Crystal record: VFe2NiPt2 (I4mm)

VFe2NiPt2 was derived from VFe2Pt3 (P4/mmm) by replacing 33.3% of the Pt by Ni in an ordered pattern.

VASP relaxed the cell in PBEsol, with PBE PAW potentials (V_sv, Fe, Ni, Pt), a 500 eV cutoff, Gaussian smearing of 0.1 eV. That geometry also served for r2SCAN (VASP). A copy was also relaxed with the machine-learned potential SevenNet-0.

Computing times, on virtual CPUs of a shared Intel Xeon server
Method | k-points | One run
PBEsol (VASP) | 9×9×9 | 3.2 min on 16 CPUs
r2SCAN (VASP) | 9×9×9 | 10 min on 16 CPUs
SevenNet-0 | n/a | under 1 s on 1 CPU
One run is the wall time to compute the 12-atom cell from scratch, at fixed geometry with those k-points, plus any analysis of its bands, orbitals and charges, which differs between methods.

The density of states is a broadened average over interpolated bands, and can be 20% or more from the value at the Fermi level itself. Bulk VFe2NiPt2 was computed with parallel spins. At its relaxed geometry under PBEsol, one antiparallel start ends about 125 meV per magnetic atom higher, and no other order was tried.

{"space_group": "I4mm (No. 107)", "abc_angstrom": [3.706, 3.706, 22.219], "angles": [90, 90, 90], "sites": [["V", "4b", 0, 0.5, 0.0027], ["Fe", "4b", 0, 0.5, 0.1678], ["Fe", "4b", 0, 0.5, 0.3292], ["Ni", "2a", 0, 0, 0.2488], ["Pt", "2a", 0, 0, 0.7485], ["Pt", "2a", 0, 0, 0.0853], ["Ni", "2a", 0, 0, 0.5854], ["Pt", "2a", 0, 0, 0.4162], ["Pt", "2a", 0, 0, 0.9163]]}

Method | Formation energy (eV/atom) | Spin moment per atom (μB) | Volume per atom (Å³) | Density of states within 0.4 eV of E_F (states/eV per atom)
PBEsol | −0.266 | 1.02 | 12.72 | 0.84
SevenNet-0 | −0.228 | n/a | 13.13 | n/a
r2SCAN | n/a | 1.12 | n/a | 0.68

It has no band gap in PBEsol, and the states at the Fermi level are mainly Fe d and V d.

At 0 K, SevenNet-0 finds it unstable, with imaginary vibration at the zone centre (down to 110i cm⁻¹). Its PBEsol energy of mixing from VFe2Pt3 and VFe2Ni3 in the P4/mmm structure is −5 meV/atom.